Trigonal Sc2CrCo3 from first principles

Sc2CrCo3 was modelled from Sc2FeCo3 (R-3m) by replacing Fe by Cr.

We optimised the atoms and lattice with plane-wave r2SCAN in our DFT code, keeping the symmetry. We then ran PBEsol+SOC (VASP) on the result. For comparison we relaxed it with the hybrid HSE06 (our DFT code) and PBEsol (our DFT code).

Computing times, on virtual CPUs of a shared Intel Xeon server
Method | k-points | One run
r2SCAN (our DFT code) | 9×9×9 | 70 s on 1 CPU
PBEsol (our DFT code) | 9×9×9 | 49 s on 1 CPU
PBEsol+SOC (VASP) | 9×9×9 | not given
TM (VASP) | 9×9×9 | not given
r2SCAN (our DFT code, second run) | 9×9×9 | 1.8 min on 1 CPU
HSE06 (our DFT code) | 7×7×7 | 58 s on 4 CPUs
One run is the wall time to compute the 6-atom cell from scratch, at fixed geometry with those k-points, plus any analysis of its bands, orbitals and charges, which differs between methods.

The properties listed below are for a state with no moment on Co or Cr. HSE06 tends to make a metal's bands too wide and its moments too large, so a GGA is often nearer to measurement. The density of states is a broadened average over interpolated bands, and can be 20% or more from the value at the Fermi level itself.

data_Sc2CrCo3
_symmetry_space_group_name_H-M 'R-3m'
_symmetry_Int_Tables_number 166
_cell_length_a 5.02
_cell_length_b 5.02
_cell_length_c 11.042
_cell_angle_alpha 90
_cell_angle_beta 90
_cell_angle_gamma 120
loop_
_atom_site_label
_atom_site_fract_x
_atom_site_fract_y
_atom_site_fract_z
Sc1 0 0 0.372
Cr1 0 0 0
Co1 0 0.5 0.5

At 0 K, PBEsol finds no imaginary vibration at the zone centre, though the machine-learned potential SevenNet-l3i5 finds it unstable, with imaginary vibration at the zone centre (down to 52i cm⁻¹).

Property | r2SCAN | HSE06 | PBEsol | PBEsol+SOC
Formation energy (eV/atom) | −0.112 | 0.233 | −0.301 | n/a
Volume per atom (Å³) | 13.39 | 13.33 | 13.13 | n/a
Bulk modulus (GPa) | 172 | 169 | 176 | n/a
Density of states at E_F (states/eV per atom) | 0.71 | 0.46 | 0.82 | 0.83
Shear modulus (GPa) | 71 | n/a | 74 | n/a
Debye temperature from elasticity (K) | 461 | n/a | 468 | n/a
Highest phonon at Γ (cm⁻¹) | n/a | 332 | 329 | n/a

It has no band gap in r2SCAN, and the states at the Fermi level are mainly Co d and Cr d. It has none in HSE06 either. The machine-learned potential SevenNet-l3i5 disagrees on the shear modulus, giving 36 GPa.